Tetragonal Ni3Ag4 from first principles

This crystal was derived from Ni3Cu4 (I4/mmm; itself made from Cu by substitution) by replacing Cu by Ag.

How was it computed?
We optimised the atoms and lattice with plane-wave PBEsol in VASP, keeping the symmetry. We then ran SCAN (VASP) on the result. For comparison we relaxed it with the machine-learned potential MACE-MPA-0.

Computing times, on virtual CPUs of a shared Intel Xeon server
Method | k-points | One run
PBEsol (VASP) | 13×13×13 | 3.5 min on 8 CPUs
SCAN (VASP) | 13×13×13 | 20 min on 12 CPUs
MACE-MPA-0 | n/a | under 1 s on 1 CPU
One run is the wall time to compute the 7-atom cell from scratch, at fixed geometry with those k-points, plus any analysis of its bands, orbitals and charges, which differs between methods.

Bulk Ni3Ag4 was computed with parallel spins. At its relaxed geometry under PBEsol, the lower of two antiparallel starts ends within 15 meV per magnetic atom, so the true order is left open.

Where are the atoms?
data_Ni3Ag4
_symmetry_space_group_name_H-M 'I4/mmm'
_symmetry_Int_Tables_number 139
_cell_length_a 2.761
_cell_length_b 2.761
_cell_length_c 25.563
_cell_angle_alpha 90
_cell_angle_beta 90
_cell_angle_gamma 90
loop_
_atom_site_label
_atom_site_fract_x
_atom_site_fract_y
_atom_site_fract_z
Ni1 0 0 0.2759
Ni2 0 0 0
Ag1 0 0 0.1527
Ag2 0 0 0.4304

What does the calculation predict?
Property | Method and value
Formation energy (eV/atom) | PBEsol gives 0.163, MACE-MPA-0 gives 0.178
Spin moment per atom (μB) | PBEsol gives 0.14, SCAN gives 0.21
Volume per atom (Å³) | PBEsol gives 13.92, MACE-MPA-0 gives 14.99
Bulk modulus (GPa) | MACE-MPA-0 gives 108

It has no band gap in PBEsol, and the states at the Fermi level are mainly Ni d. In Quantum ESPRESSO, PBEsol converged to another spin state.

What is known of its stability?
At 0 K, MACE-MPA-0 finds a vibration that is very soft or unstable. In PBEsol it is unstable against its elements.